Relaxed structures: CsClF6

A uniaxial stress strained CsClF6 along [11-20]. Positive strain is tensile. Indices refer to the conventional cell of the ordered crystal (R-3m). The atoms and the rest of the lattice relaxed, so that the only stress is the imposed one.

CsClF6 (R-3m), relaxed in PBEsol (our DFT code) (doubtful: two programs disagree under PBEsol):
{"group": "R-3m", "cell": {"a": 5.756, "c": 15.324}, "sites": [["Cl", "3b", 0, 0, 0.5], ["Cs", "3a", 0, 0, 0], ["F", "18h", 0.0393, 0.5196, 0.0992]]}

CsClF6 (R-3m), relaxed in LDA (VASP):
{"group": "R-3m", "cell": {"a": 5.449, "c": 14.572}, "sites": [["Cl", "3b", 0, 0, 0.5], ["Cs", "3a", 0, 0, 0], ["F", "18h", 0.0232, 0.5116, 0.0965]]}

CsClF6 (R-3m), relaxed in r2SCAN+rVV10 (our DFT code):
{"group": "R-3m", "cell": {"a": 5.621, "c": 14.866}, "sites": [["Cl", "3b", 0, 0, 0.5], ["Cs", "3a", 0, 0, 0], ["F", "18h", 0.0308, 0.5154, 0.0976]]}

CsClF6 (R-3m), relaxed in SCAN+rVV10 (VASP):
{"group": "R-3m", "cell": {"a": 5.581, "c": 14.77}, "sites": [["Cl", "3b", 0, 0, 0.5], ["Cs", "3a", 0, 0, 0], ["F", "18h", 0.03, 0.515, 0.0975]]}

CsClF6 (R-3m), relaxed in HSE06 (our DFT code):
{"group": "R-3m", "cell": {"a": 5.843, "c": 15.602}, "sites": [["Cl", "3b", 0, 0, 0.5], ["Cs", "3a", 0, 0, 0], ["F", "18h", 0.0475, 0.5238, 0.1011]]}

CsClF6 (R-3m), relaxed in HISS (our DFT code):
{"group": "R-3m", "cell": {"a": 5.806, "c": 15.556}, "sites": [["Cl", "3b", 0, 0, 0.5], ["Cs", "3a", 0, 0, 0], ["F", "18h", 0.0483, 0.5242, 0.1015]]}

CsClF6 (R-3m), -2% uniaxial strain along [11-20], relaxed in r2SCAN (our DFT code) (doubtful: two programs disagree under PBEsol):
{"group": "C2/m", "cell": {"a": 9.992, "b": 5.612, "c": 6.126, "beta": 124.0}, "sites": [["Cl", "2d", 0, 0.5, 0.5], ["Cs", "2a", 0, 0, 0], ["F", "4i", 0.0826, 0.5, 0.3036], ["F", "8j", 0.1419, 0.2736, 0.7067]]}

CsClF6 (R-3m), -2% uniaxial strain along [11-20], relaxed in PBEsol (our DFT code) (doubtful: two programs disagree under PBEsol):
{"group": "C2/m", "cell": {"a": 10.045, "b": 5.641, "c": 6.178, "beta": 123.77}, "sites": [["Cl", "2d", 0, 0.5, 0.5], ["Cs", "2a", 0, 0, 0], ["F", "4i", 0.082, 0.5, 0.3051], ["F", "8j", 0.1405, 0.2755, 0.7046]]}

CsClF6 (R-3m), -2% uniaxial strain along [11-20], relaxed in r2SCAN+rVV10 (our DFT code):
{"group": "C2/m", "cell": {"a": 9.815, "b": 5.508, "c": 6.022, "beta": 124.12}, "sites": [["Cl", "2d", 0, 0.5, 0.5], ["Cs", "2a", 0, 0, 0], ["F", "4i", 0.0852, 0.5, 0.3021], ["F", "8j", 0.1443, 0.2691, 0.7102]]}

CsClF6 (R-3m), -2% uniaxial strain along [11-20], relaxed in SCAN+rVV10 (VASP):
{"group": "C2/m", "cell": {"a": 9.75, "b": 5.469, "c": 5.988, "beta": 124.16}, "sites": [["Cl", "2d", 0, 0.5, 0.5], ["Cs", "2a", 0, 0, 0], ["F", "4i", 0.0858, 0.5, 0.3026], ["F", "8j", 0.1446, 0.2684, 0.7108]]}

CsClF6 (R-3m), -2% uniaxial strain along [11-20], relaxed in HSE06 (our DFT code):
{"group": "C2/m", "cell": {"a": 10.214, "b": 5.732, "c": 6.303, "beta": 123.78}, "sites": [["Cl", "2d", 0, 0.5, 0.5], ["Cs", "2a", 0, 0, 0], ["F", "4i", 0.0823, 0.5, 0.3154], ["F", "8j", 0.1357, 0.2819, 0.7004]]}

CsClF6 (R-3m), -2% uniaxial strain along [11-20], relaxed in HISS (our DFT code):
{"group": "C2/m", "cell": {"a": 10.142, "b": 5.69, "c": 6.27, "beta": 123.72}, "sites": [["Cl", "2d", 0, 0.5, 0.5], ["Cs", "2a", 0, 0, 0], ["F", "4i", 0.0816, 0.5, 0.3153], ["F", "8j", 0.1354, 0.2824, 0.6991]]}

CsClF6 (R-3m), -2% uniaxial strain along [11-20], relaxed in LDA (CP2K):
{"group": "C2/m", "cell": {"a": 9.602, "b": 5.383, "c": 5.932, "beta": 124.02}, "sites": [["Cl", "2d", 0, 0.5, 0.5], ["Cs", "2a", 0, 0, 0], ["F", "4i", 0.0889, 0.5, 0.3041], ["F", "8j", 0.1455, 0.2657, 0.7136]]}

CsClF6 (R-3m), -1% uniaxial strain along [11-20], relaxed in r2SCAN (our DFT code) (doubtful: two programs disagree under PBEsol):
{"group": "C2/m", "cell": {"a": 9.956, "b": 5.669, "c": 6.077, "beta": 123.6}, "sites": [["Cl", "2d", 0, 0.5, 0.5], ["Cs", "2a", 0, 0, 0], ["F", "4i", 0.081, 0.5, 0.299], ["F", "8j", 0.1421, 0.2756, 0.7054]]}

CsClF6 (R-3m), -1% uniaxial strain along [11-20], relaxed in PBEsol (our DFT code) (doubtful: two programs disagree under PBEsol):
{"group": "C2/m", "cell": {"a": 10.009, "b": 5.698, "c": 6.137, "beta": 123.44}, "sites": [["Cl", "2d", 0, 0.5, 0.5], ["Cs", "2a", 0, 0, 0], ["F", "4i", 0.0815, 0.5, 0.3025], ["F", "8j", 0.1406, 0.2775, 0.7041]]}

CsClF6 (R-3m), -1% uniaxial strain along [11-20], relaxed in r2SCAN+rVV10 (our DFT code):
{"group": "C2/m", "cell": {"a": 9.773, "b": 5.565, "c": 5.968, "beta": 123.61}, "sites": [["Cl", "2d", 0, 0.5, 0.5], ["Cs", "2a", 0, 0, 0], ["F", "4i", 0.083, 0.5, 0.2962], ["F", "8j", 0.1446, 0.2711, 0.7082]]}

CsClF6 (R-3m), -1% uniaxial strain along [11-20], relaxed in SCAN+rVV10 (VASP):
{"group": "C2/m", "cell": {"a": 9.708, "b": 5.525, "c": 5.933, "beta": 123.67}, "sites": [["Cl", "2d", 0, 0.5, 0.5], ["Cs", "2a", 0, 0, 0], ["F", "4i", 0.0838, 0.5, 0.2969], ["F", "8j", 0.1449, 0.2704, 0.7091]]}

CsClF6 (R-3m), -1% uniaxial strain along [11-20], relaxed in HSE06 (our DFT code):
{"group": "C2/m", "cell": {"a": 10.173, "b": 5.79, "c": 6.263, "beta": 123.44}, "sites": [["Cl", "2d", 0, 0.5, 0.5], ["Cs", "2a", 0, 0, 0], ["F", "4i", 0.0807, 0.5, 0.3111], ["F", "8j", 0.1361, 0.2838, 0.699]]}

CsClF6 (R-3m), -1% uniaxial strain along [11-20], relaxed in HISS (our DFT code):
{"group": "C2/m", "cell": {"a": 10.103, "b": 5.748, "c": 6.239, "beta": 123.44}, "sites": [["Cl", "2d", 0, 0.5, 0.5], ["Cs", "2a", 0, 0, 0], ["F", "4i", 0.0817, 0.5, 0.3139], ["F", "8j", 0.1354, 0.2844, 0.6988]]}

CsClF6 (R-3m), -1% uniaxial strain along [11-20], relaxed in LDA (CP2K):
{"group": "C2/m", "cell": {"a": 9.565, "b": 5.438, "c": 5.873, "beta": 123.6}, "sites": [["Cl", "2d", 0, 0.5, 0.5], ["Cs", "2a", 0, 0, 0], ["F", "4i", 0.0846, 0.5, 0.2951], ["F", "8j", 0.1465, 0.2678, 0.711]]}

CsClF6 (R-3m), +1% uniaxial strain along [11-20], relaxed in r2SCAN (our DFT code) (doubtful: two programs disagree under PBEsol):
{"group": "C2/m", "cell": {"a": 9.878, "b": 5.783, "c": 5.994, "beta": 122.88}, "sites": [["Cl", "2d", 0, 0.5, 0.5], ["Cs", "2a", 0, 0, 0], ["F", "4i", 0.0801, 0.5, 0.2935], ["F", "8j", 0.1423, 0.2797, 0.7043]]}

CsClF6 (R-3m), +1% uniaxial strain along [11-20], relaxed in PBEsol (our DFT code) (doubtful: two programs disagree under PBEsol):
{"group": "C2/m", "cell": {"a": 9.932, "b": 5.813, "c": 6.06, "beta": 122.78}, "sites": [["Cl", "2d", 0, 0.5, 0.5], ["Cs", "2a", 0, 0, 0], ["F", "4i", 0.0807, 0.5, 0.2975], ["F", "8j", 0.1408, 0.2815, 0.7031]]}

CsClF6 (R-3m), +1% uniaxial strain along [11-20], relaxed in r2SCAN+rVV10 (our DFT code):
{"group": "C2/m", "cell": {"a": 9.692, "b": 5.677, "c": 5.881, "beta": 122.79}, "sites": [["Cl", "2d", 0, 0.5, 0.5], ["Cs", "2a", 0, 0, 0], ["F", "4i", 0.0816, 0.5, 0.2895], ["F", "8j", 0.1448, 0.2752, 0.7064]]}

CsClF6 (R-3m), +1% uniaxial strain along [11-20], relaxed in SCAN+rVV10 (VASP):
{"group": "C2/m", "cell": {"a": 9.619, "b": 5.636, "c": 5.839, "beta": 122.72}, "sites": [["Cl", "2d", 0, 0.5, 0.5], ["Cs", "2a", 0, 0, 0], ["F", "4i", 0.0817, 0.5, 0.2887], ["F", "8j", 0.1452, 0.2745, 0.7064]]}

CsClF6 (R-3m), +1% uniaxial strain along [11-20], relaxed in HSE06 (our DFT code):
{"group": "C2/m", "cell": {"a": 10.086, "b": 5.907, "c": 6.173, "beta": 122.67}, "sites": [["Cl", "2d", 0, 0.5, 0.5], ["Cs", "2a", 0, 0, 0], ["F", "4i", 0.0788, 0.5, 0.3039], ["F", "8j", 0.1366, 0.2878, 0.6971]]}

CsClF6 (R-3m), +1% uniaxial strain along [11-20], relaxed in HISS (our DFT code):
{"group": "C2/m", "cell": {"a": 10.013, "b": 5.864, "c": 6.143, "beta": 122.6}, "sites": [["Cl", "2d", 0, 0.5, 0.5], ["Cs", "2a", 0, 0, 0], ["F", "4i", 0.0792, 0.5, 0.3055], ["F", "8j", 0.1361, 0.2883, 0.6964]]}

CsClF6 (R-3m), +1% uniaxial strain along [11-20], relaxed in LDA (CP2K):
{"group": "C2/m", "cell": {"a": 9.454, "b": 5.548, "c": 5.778, "beta": 122.47}, "sites": [["Cl", "2d", 0, 0.5, 0.5], ["Cs", "2a", 0, 0, 0], ["F", "4i", 0.0842, 0.5, 0.2886], ["F", "8j", 0.1464, 0.2718, 0.7086]]}

CsClF6 (R-3m), +2% uniaxial strain along [11-20], relaxed in r2SCAN (our DFT code) (doubtful: two programs disagree under PBEsol):
{"group": "C2/m", "cell": {"a": 9.838, "b": 5.841, "c": 5.957, "beta": 122.55}, "sites": [["Cl", "2d", 0, 0.5, 0.5], ["Cs", "2a", 0, 0, 0], ["F", "4i", 0.0807, 0.5, 0.2923], ["F", "8j", 0.1422, 0.2817, 0.7044]]}

CsClF6 (R-3m), +2% uniaxial strain along [11-20], relaxed in PBEsol (our DFT code) (doubtful: two programs disagree under PBEsol):
{"group": "C2/m", "cell": {"a": 9.89, "b": 5.871, "c": 6.027, "beta": 122.48}, "sites": [["Cl", "2d", 0, 0.5, 0.5], ["Cs", "2a", 0, 0, 0], ["F", "4i", 0.0816, 0.5, 0.2971], ["F", "8j", 0.1407, 0.2835, 0.7035]]}

CsClF6 (R-3m), +2% uniaxial strain along [11-20], relaxed in LDA (VASP):
{"group": "C2/m", "cell": {"a": 9.346, "b": 5.558, "c": 5.702, "beta": 122.04}, "sites": [["Cl", "2d", 0, 0.5, 0.5], ["Cs", "2a", 0, 0, 0], ["F", "4i", 0.0841, 0.5, 0.2834], ["F", "8j", 0.1478, 0.2715, 0.7087]]}

CsClF6 (R-3m), +2% uniaxial strain along [11-20], relaxed in r2SCAN+rVV10 (our DFT code):
{"group": "C2/m", "cell": {"a": 9.649, "b": 5.733, "c": 5.841, "beta": 122.38}, "sites": [["Cl", "2d", 0, 0.5, 0.5], ["Cs", "2a", 0, 0, 0], ["F", "4i", 0.0818, 0.5, 0.2875], ["F", "8j", 0.1448, 0.2772, 0.706]]}

CsClF6 (R-3m), +2% uniaxial strain along [11-20], relaxed in SCAN+rVV10 (VASP):
{"group": "C2/m", "cell": {"a": 9.574, "b": 5.692, "c": 5.799, "beta": 122.29}, "sites": [["Cl", "2d", 0, 0.5, 0.5], ["Cs", "2a", 0, 0, 0], ["F", "4i", 0.0817, 0.5, 0.2863], ["F", "8j", 0.1452, 0.2765, 0.7058]]}

CsClF6 (R-3m), +2% uniaxial strain along [11-20], relaxed in HSE06 (our DFT code):
{"group": "C2/m", "cell": {"a": 10.043, "b": 5.966, "c": 6.139, "beta": 122.35}, "sites": [["Cl", "2d", 0, 0.5, 0.5], ["Cs", "2a", 0, 0, 0], ["F", "4i", 0.0796, 0.5, 0.3034], ["F", "8j", 0.1365, 0.2897, 0.6973]]}

CsClF6 (R-3m), +2% uniaxial strain along [11-20], relaxed in HISS (our DFT code):
{"group": "C2/m", "cell": {"a": 9.97, "b": 5.922, "c": 6.109, "beta": 122.28}, "sites": [["Cl", "2d", 0, 0.5, 0.5], ["Cs", "2a", 0, 0, 0], ["F", "4i", 0.0801, 0.5, 0.305], ["F", "8j", 0.1359, 0.2902, 0.6967]]}

CsClF6 (R-3m), +2% uniaxial strain along [11-20], other dimensions held, relaxed in r2SCAN (our DFT code) (doubtful: two programs disagree under PBEsol):
{"group": "C2/m", "cell": {"a": 9.918, "b": 5.841, "c": 6.034, "beta": 123.22}, "sites": [["Cl", "2d", 0, 0.5, 0.5], ["Cs", "2a", 0, 0, 0], ["F", "4i", 0.0814, 0.5, 0.2976], ["F", "8j", 0.1419, 0.2818, 0.7058]]}

CsClF6 (R-3m), +2% uniaxial strain along [11-20], other dimensions held, relaxed in PBEsol (our DFT code) (doubtful: two programs disagree under PBEsol):
{"group": "C2/m", "cell": {"a": 9.969, "b": 5.871, "c": 6.094, "beta": 123.05}, "sites": [["Cl", "2d", 0, 0.5, 0.5], ["Cs", "2a", 0, 0, 0], ["F", "4i", 0.0811, 0.5, 0.3], ["F", "8j", 0.1406, 0.2836, 0.7038]]}

CsClF6 (R-3m), +2% uniaxial strain along [11-20], other dimensions held, relaxed in r2SCAN+rVV10 (our DFT code):
{"group": "C2/m", "cell": {"a": 9.736, "b": 5.733, "c": 5.923, "beta": 123.22}, "sites": [["Cl", "2d", 0, 0.5, 0.5], ["Cs", "2a", 0, 0, 0], ["F", "4i", 0.0829, 0.5, 0.2938], ["F", "8j", 0.1444, 0.2773, 0.7083]]}

CsClF6 (R-3m), +2% uniaxial strain along [11-20], other dimensions held, relaxed in SCAN+rVV10 (VASP):
{"group": "C2/m", "cell": {"a": 9.666, "b": 5.692, "c": 5.883, "beta": 123.21}, "sites": [["Cl", "2d", 0, 0.5, 0.5], ["Cs", "2a", 0, 0, 0], ["F", "4i", 0.083, 0.5, 0.2933], ["F", "8j", 0.1448, 0.2767, 0.7085]]}

CsClF6 (R-3m), +2% uniaxial strain along [11-20], other dimensions held, relaxed in HSE06 (our DFT code):
{"group": "C2/m", "cell": {"a": 10.13, "b": 5.966, "c": 6.207, "beta": 122.96}, "sites": [["Cl", "2d", 0, 0.5, 0.5], ["Cs", "2a", 0, 0, 0], ["F", "4i", 0.0794, 0.5, 0.3068], ["F", "8j", 0.1363, 0.2898, 0.6979]]}

CsClF6 (R-3m), +2% uniaxial strain along [11-20], other dimensions held, relaxed in HISS (our DFT code):
{"group": "C2/m", "cell": {"a": 10.057, "b": 5.922, "c": 6.174, "beta": 122.89}, "sites": [["Cl", "2d", 0, 0.5, 0.5], ["Cs", "2a", 0, 0, 0], ["F", "4i", 0.0795, 0.5, 0.3079], ["F", "8j", 0.1358, 0.2903, 0.6971]]}

CsClF6 (R-3m), +2% uniaxial strain along [11-20], other dimensions held, relaxed in LDA (CP2K):
{"group": "C2/m", "cell": {"a": 9.514, "b": 5.603, "c": 5.816, "beta": 123.04}, "sites": [["Cl", "2d", 0, 0.5, 0.5], ["Cs", "2a", 0, 0, 0], ["F", "4i", 0.0837, 0.5, 0.2908], ["F", "8j", 0.1465, 0.2742, 0.7102]]}
